Relaxed structures: Sc5AlN6

In Sc5AlN6, every Al atom was replaced by Ga or Y. Each began in the structure of Sc5AlN6, and the atoms and the lattice relaxed within its symmetry.

Sc5AlN6 (P2/m), relaxed in r2SCAN (VASP):
{"group": "P2/m", "cell": {"a": 5.45, "b": 3.14, "c": 7.689, "beta": 90.25}, "sites": [["Al", "1f", 0, 0.5, 0.5], ["N", "1b", 0, 0.5, 0], ["N", "1d", 0.5, 0, 0], ["N", "2m", 0.1559, 0, 0.6553], ["N", "2n", 0.3271, 0.5, 0.3377], ["Sc", "1g", 0.5, 0, 0.5], ["Sc", "2m", 0.1659, 0, 0.1708], ["Sc", "2n", 0.3307, 0.5, 0.8298]]}

Sc5AlN6 (P2/m), relaxed in LDA (ABINIT):
{"group": "P2/m", "cell": {"a": 5.357, "b": 3.089, "c": 7.56, "beta": 90.31}, "sites": [["Al", "1f", 0, 0.5, 0.5], ["N", "1b", 0, 0.5, 0], ["N", "1d", 0.5, 0, 0], ["N", "2m", 0.1564, 0, 0.656], ["N", "2n", 0.3284, 0.5, 0.3371], ["Sc", "1g", 0.5, 0, 0.5], ["Sc", "2m", 0.1664, 0, 0.1699], ["Sc", "2n", 0.3309, 0.5, 0.8293]]}

Sc5GaN6 (P2/m), relaxed in r2SCAN (VASP):
{"group": "P2/m", "cell": {"a": 5.49, "b": 3.159, "c": 7.726, "beta": 90.68}, "sites": [["Ga", "1f", 0, 0.5, 0.5], ["N", "1b", 0, 0.5, 0], ["N", "1d", 0.5, 0, 0], ["N", "2m", 0.1586, 0, 0.6596], ["N", "2n", 0.3376, 0.5, 0.3329], ["Sc", "1g", 0.5, 0, 0.5], ["Sc", "2m", 0.1677, 0, 0.17], ["Sc", "2n", 0.3303, 0.5, 0.8311]]}

Sc5GaN6 (P2/m), relaxed in LDA (ABINIT):
{"group": "P2/m", "cell": {"a": 5.396, "b": 3.106, "c": 7.592, "beta": 90.79}, "sites": [["Ga", "1f", 0, 0.5, 0.5], ["N", "1b", 0, 0.5, 0], ["N", "1d", 0.5, 0, 0], ["N", "2m", 0.1588, 0, 0.66], ["N", "2n", 0.3391, 0.5, 0.3323], ["Sc", "1g", 0.5, 0, 0.5], ["Sc", "2m", 0.1684, 0, 0.1693], ["Sc", "2n", 0.33, 0.5, 0.8307]]}

Sc5YN6 (P2/m), relaxed in r2SCAN (VASP):
{"group": "P2/m", "cell": {"a": 5.612, "b": 3.238, "c": 7.931, "beta": 90.02}, "sites": [["N", "1b", 0, 0.5, 0], ["N", "1d", 0.5, 0, 0], ["N", "2m", 0.1752, 0, 0.3246], ["N", "2n", 0.3409, 0.5, 0.6714], ["Sc", "1g", 0.5, 0, 0.5], ["Sc", "2m", 0.1691, 0, 0.8388], ["Sc", "2n", 0.3356, 0.5, 0.1648], ["Y", "1f", 0, 0.5, 0.5]]}

Sc5YN6 (P2/m), relaxed in LDA (ABINIT):
{"group": "P2/m", "cell": {"a": 5.512, "b": 3.181, "c": 7.789, "beta": 90.02}, "sites": [["N", "1b", 0, 0.5, 0], ["N", "1d", 0.5, 0, 0], ["N", "2m", 0.1758, 0, 0.3236], ["N", "2n", 0.3415, 0.5, 0.6718], ["Sc", "1g", 0.5, 0, 0.5], ["Sc", "2m", 0.169, 0, 0.8386], ["Sc", "2n", 0.3355, 0.5, 0.164], ["Y", "1f", 0, 0.5, 0.5]]}
